Relaxed structures: Sc2InN3

One point defect at a time was put into Sc2InN3: N vacancy (next to 1 In and 5 Sc); In vacancy. The perfect cell has 24 atoms. Its lattice was held, and the atoms relaxed.

A neutral N vacancy (next to 1 In and 5 Sc) in Sc2InN3 (P21/m), 24-atom cell, spin-polarized, relaxed in PBEsol (VASP):
23
Lattice="-5.527 3.2217 0.0235 5.527 3.2217 -0.0235 0.0333 -3.2217 -7.8551" pbc="T T T"
N -1.298 -2.422 -7.812
N -1.298 0.811 -7.812
Sc -0.441 -0.805 -6.553
In 2.318 0.798 -6.551
In -3.209 0.813 -6.528
Sc -0.472 2.416 -6.478
N 0.401 0.817 -5.192
N 3.254 2.416 -5.176
N 0.401 4.015 -5.192
N -2.253 2.416 -5.137
Sc -1.409 0.746 -3.957
Sc 4.118 0.865 -3.98
Sc 1.444 2.416 -4.005
Sc 1.36 -0.805 -3.914
N 2.218 0.839 -2.69
N 2.218 3.994 -2.69
N -0.409 -0.805 -2.624
In -2.054 2.416 -1.479
In 3.235 2.416 -1.351
Sc 0.536 0.714 -1.244
Sc 0.536 4.119 -1.244
N 1.298 2.416 -0.039
N 1.343 5.638 -0.02

A neutral In vacancy in Sc2InN3 (P21/m), 24-atom cell, relaxed in PBEsol (VASP):
23
Lattice="-5.527 3.2217 0.0235 5.527 3.2217 -0.0235 0.0333 -3.2217 -7.8551" pbc="T T T"
N 1.259 2.416 -7.85
N -1.215 0.848 -7.758
N 4.312 0.763 -7.781
Sc -0.475 -0.805 -6.569
In -3.177 0.771 -6.584
In 2.35 0.839 -6.608
Sc -0.461 2.416 -6.496
N -2.231 -0.805 -5.175
N 0.411 0.799 -5.205
N 0.411 4.034 -5.205
N -2.259 2.416 -5.134
Sc 1.393 2.416 -3.973
Sc -4.114 2.416 -3.875
Sc -1.391 0.844 -3.839
Sc -1.391 3.989 -3.839
N 2.221 0.849 -2.769
N 2.221 3.983 -2.769
N -0.334 2.416 -2.69
N -0.404 -0.805 -2.631
In 3.253 2.416 -1.362
Sc 0.487 0.806 -1.315
Sc 0.487 4.027 -1.315
N 1.365 2.416 -0.042
